Relaxed structures: SrMg2Rh2

In SrMg2Rh2, one Mg atom in 10 was replaced by Li, Al or Pb. All runs used one cell of 25 atoms, in which the atoms and the lattice relaxed.

SrMg2Rh2 (I4/mmm), relaxed in r2SCAN+rVV10:
{"group": "I4/mmm", "cell": {"a": 4.332, "c": 11.053}, "sites": [["Mg", "4d", 0, 0.5, 0.25], ["Rh", "4e", 0, 0, 0.3876], ["Sr", "2a", 0, 0, 0]]}

SrMg2Rh2 (I4/mmm), relaxed in HISS:
{"group": "I4/mmm", "cell": {"a": 4.303, "c": 11.239}, "sites": [["Mg", "4d", 0, 0.5, 0.25], ["Rh", "4e", 0, 0, 0.3862], ["Sr", "2a", 0, 0, 0]]}

Li substituting for Mg in SrMg2Rh2 (I4/mmm), 1 in 10, relaxed in r2SCAN:
{"group": "I-4", "cell": {"a": 9.735, "c": 11.002}, "sites": [["Li", "2c", 0, 0.5, 0.25], ["Mg", "2d", 0, 0.5, 0.75], ["Mg", "8g", 0.099, 0.8002, 0.7512], ["Mg", "8g", 0.0994, 0.7982, 0.2507], ["Rh", "4e", 0, 0, 0.387], ["Rh", "8g", 0.1003, 0.2995, 0.1129], ["Rh", "8g", 0.102, 0.2994, 0.8871], ["Sr", "2a", 0, 0, 0], ["Sr", "8g", 0.0998, 0.3018, 0.4984]]}

Li substituting for Mg in SrMg2Rh2 (I4/mmm), 1 in 10, relaxed in PBEsol:
{"group": "I-4", "cell": {"a": 9.659, "c": 10.973}, "sites": [["Li", "2c", 0, 0.5, 0.25], ["Mg", "2d", 0, 0.5, 0.75], ["Mg", "8g", 0.0993, 0.7979, 0.2506], ["Mg", "8g", 0.0993, 0.8003, 0.7514], ["Rh", "4e", 0, 0, 0.3874], ["Rh", "8g", 0.0996, 0.3006, 0.1125], ["Rh", "8g", 0.1019, 0.2993, 0.8877], ["Sr", "2a", 0, 0, 0], ["Sr", "8g", 0.0999, 0.3014, 0.4986]]}

Li substituting for Mg in SrMg2Rh2 (I4/mmm), 1 in 10, relaxed in r2SCAN+rVV10:
{"group": "I-4", "cell": {"a": 9.689, "c": 10.968}, "sites": [["Li", "2c", 0, 0.5, 0.25], ["Mg", "2d", 0, 0.5, 0.75], ["Mg", "8g", 0.0992, 0.8002, 0.7513], ["Mg", "8g", 0.0994, 0.7982, 0.2506], ["Rh", "4e", 0, 0, 0.387], ["Rh", "8g", 0.0999, 0.3002, 0.1131], ["Rh", "8g", 0.1019, 0.2994, 0.8873], ["Sr", "2a", 0, 0, 0], ["Sr", "8g", 0.0998, 0.3016, 0.4984]]}

Li substituting for Mg in SrMg2Rh2 (I4/mmm), 1 in 10, relaxed in HSE06:
{"group": "I-4", "cell": {"a": 9.686, "c": 11.073}, "sites": [["Li", "2c", 0, 0.5, 0.25], ["Mg", "2d", 0, 0.5, 0.75], ["Mg", "8g", 0.0987, 0.8004, 0.7514], ["Mg", "8g", 0.0993, 0.7977, 0.2507], ["Rh", "4e", 0, 0, 0.386], ["Rh", "8g", 0.1005, 0.2989, 0.1137], ["Rh", "8g", 0.1024, 0.2996, 0.8859], ["Sr", "2a", 0, 0, 0], ["Sr", "8g", 0.0999, 0.3017, 0.4986]]}

Li substituting for Mg in SrMg2Rh2 (I4/mmm), 1 in 10, relaxed in HISS:
{"group": "I-4", "cell": {"a": 9.621, "c": 11.16}, "sites": [["Li", "2c", 0, 0.5, 0.25], ["Mg", "2d", 0, 0.5, 0.75], ["Mg", "8g", 0.0983, 0.8005, 0.7514], ["Mg", "8g", 0.0991, 0.7971, 0.2508], ["Rh", "4e", 0, 0, 0.3856], ["Rh", "8g", 0.1009, 0.2981, 0.1137], ["Rh", "8g", 0.1029, 0.2996, 0.8851], ["Sr", "2a", 0, 0, 0], ["Sr", "8g", 0.1001, 0.3017, 0.4989]]}

Al substituting for Mg in SrMg2Rh2 (I4/mmm), 1 in 10, relaxed in r2SCAN:
{"group": "I-4", "cell": {"a": 9.677, "c": 11.076}, "sites": [["Al", "2c", 0, 0.5, 0.25], ["Mg", "2d", 0, 0.5, 0.75], ["Mg", "8g", 0.1011, 0.802, 0.2487], ["Mg", "8g", 0.1021, 0.7994, 0.7506], ["Rh", "4e", 0, 0, 0.3872], ["Rh", "8g", 0.0936, 0.3134, 0.119], ["Rh", "8g", 0.0974, 0.3011, 0.8919], ["Sr", "2a", 0, 0, 0], ["Sr", "8g", 0.0999, 0.2984, 0.4982]]}

Al substituting for Mg in SrMg2Rh2 (I4/mmm), 1 in 10, relaxed in PBEsol:
{"group": "I-4", "cell": {"a": 9.625, "c": 11.008}, "sites": [["Al", "2c", 0, 0.5, 0.25], ["Mg", "2d", 0, 0.5, 0.75], ["Mg", "8g", 0.1013, 0.8023, 0.2486], ["Mg", "8g", 0.1024, 0.7994, 0.7507], ["Rh", "4e", 0, 0, 0.3875], ["Rh", "8g", 0.0937, 0.3132, 0.1186], ["Rh", "8g", 0.0972, 0.3011, 0.8923], ["Sr", "2a", 0, 0, 0], ["Sr", "8g", 0.0999, 0.2984, 0.4981]]}

Al substituting for Mg in SrMg2Rh2 (I4/mmm), 1 in 10, relaxed in r2SCAN+rVV10:
{"group": "I-4", "cell": {"a": 9.628, "c": 11.055}, "sites": [["Al", "2c", 0, 0.5, 0.25], ["Mg", "2d", 0, 0.5, 0.75], ["Mg", "8g", 0.1011, 0.802, 0.2487], ["Mg", "8g", 0.1021, 0.7995, 0.7507], ["Rh", "4e", 0, 0, 0.3873], ["Rh", "8g", 0.0937, 0.3131, 0.1187], ["Rh", "8g", 0.0974, 0.3012, 0.892], ["Sr", "2a", 0, 0, 0], ["Sr", "8g", 0.1, 0.2983, 0.4983]]}

Al substituting for Mg in SrMg2Rh2 (I4/mmm), 1 in 10, relaxed in HSE06:
{"group": "I-4", "cell": {"a": 9.63, "c": 11.15}, "sites": [["Al", "2c", 0, 0.5, 0.25], ["Mg", "2d", 0, 0.5, 0.75], ["Mg", "8g", 0.1011, 0.8021, 0.2487], ["Mg", "8g", 0.1023, 0.7994, 0.7506], ["Rh", "4e", 0, 0, 0.3862], ["Rh", "8g", 0.0931, 0.3147, 0.1201], ["Rh", "8g", 0.0973, 0.301, 0.8909], ["Sr", "2a", 0, 0, 0], ["Sr", "8g", 0.0999, 0.2984, 0.4982]]}

Al substituting for Mg in SrMg2Rh2 (I4/mmm), 1 in 10, relaxed in HISS:
{"group": "I-4", "cell": {"a": 9.576, "c": 11.218}, "sites": [["Al", "2c", 0, 0.5, 0.25], ["Mg", "2d", 0, 0.5, 0.75], ["Mg", "8g", 0.1008, 0.802, 0.2486], ["Mg", "8g", 0.1022, 0.7995, 0.7507], ["Rh", "4e", 0, 0, 0.3858], ["Rh", "8g", 0.0927, 0.3157, 0.1205], ["Rh", "8g", 0.0974, 0.3009, 0.8904], ["Sr", "2a", 0, 0, 0], ["Sr", "8g", 0.0999, 0.2983, 0.4982]]}

Pb substituting for Mg in SrMg2Rh2 (I4/mmm), 1 in 10, relaxed in r2SCAN:
{"group": "I-4", "cell": {"a": 9.724, "c": 11.224}, "sites": [["Mg", "2d", 0, 0.5, 0.75], ["Mg", "8g", 0.101, 0.8003, 0.7491], ["Mg", "8g", 0.1011, 0.8035, 0.2495], ["Pb", "2c", 0, 0.5, 0.25], ["Rh", "4e", 0, 0, 0.3882], ["Rh", "8g", 0.0981, 0.3005, 0.8871], ["Rh", "8g", 0.1009, 0.2988, 0.11], ["Sr", "2a", 0, 0, 0], ["Sr", "8g", 0.0995, 0.2983, 0.5011]]}

Pb substituting for Mg in SrMg2Rh2 (I4/mmm), 1 in 10, relaxed in PBEsol:
{"group": "I-4", "cell": {"a": 9.664, "c": 11.167}, "sites": [["Mg", "2d", 0, 0.5, 0.75], ["Mg", "8g", 0.1011, 0.8001, 0.7487], ["Mg", "8g", 0.1012, 0.8036, 0.2494], ["Pb", "2c", 0, 0.5, 0.25], ["Rh", "4e", 0, 0, 0.3887], ["Rh", "8g", 0.0976, 0.3006, 0.8878], ["Rh", "8g", 0.1009, 0.2988, 0.11], ["Sr", "2a", 0, 0, 0], ["Sr", "8g", 0.0996, 0.2984, 0.5009]]}

Pb substituting for Mg in SrMg2Rh2 (I4/mmm), 1 in 10, relaxed in r2SCAN+rVV10:
{"group": "I-4", "cell": {"a": 9.677, "c": 11.194}, "sites": [["Mg", "2d", 0, 0.5, 0.75], ["Mg", "8g", 0.101, 0.8002, 0.7489], ["Mg", "8g", 0.1012, 0.8034, 0.2495], ["Pb", "2c", 0, 0.5, 0.25], ["Rh", "4e", 0, 0, 0.3883], ["Rh", "8g", 0.0979, 0.3005, 0.8872], ["Rh", "8g", 0.101, 0.2985, 0.1099], ["Sr", "2a", 0, 0, 0], ["Sr", "8g", 0.0995, 0.2985, 0.501]]}

Pb substituting for Mg in SrMg2Rh2 (I4/mmm), 1 in 10, relaxed in HSE06:
{"group": "I-4", "cell": {"a": 9.674, "c": 11.298}, "sites": [["Mg", "2d", 0, 0.5, 0.75], ["Mg", "8g", 0.1011, 0.8034, 0.2494], ["Mg", "8g", 0.1013, 0.8003, 0.7487], ["Pb", "2c", 0, 0.5, 0.25], ["Rh", "4e", 0, 0, 0.3872], ["Rh", "8g", 0.0973, 0.3006, 0.8862], ["Rh", "8g", 0.1009, 0.2989, 0.1109], ["Sr", "2a", 0, 0, 0], ["Sr", "8g", 0.0994, 0.2983, 0.501]]}

Pb substituting for Mg in SrMg2Rh2 (I4/mmm), 1 in 10, relaxed in HISS:
{"group": "I-4", "cell": {"a": 9.626, "c": 11.345}, "sites": [["Mg", "2d", 0, 0.5, 0.75], ["Mg", "8g", 0.101, 0.8031, 0.2494], ["Mg", "8g", 0.1011, 0.8003, 0.7486], ["Pb", "2c", 0, 0.5, 0.25], ["Rh", "4e", 0, 0, 0.3867], ["Rh", "8g", 0.0971, 0.3006, 0.8858], ["Rh", "8g", 0.101, 0.2986, 0.1113], ["Sr", "2a", 0, 0, 0], ["Sr", "8g", 0.0991, 0.2984, 0.5008]]}
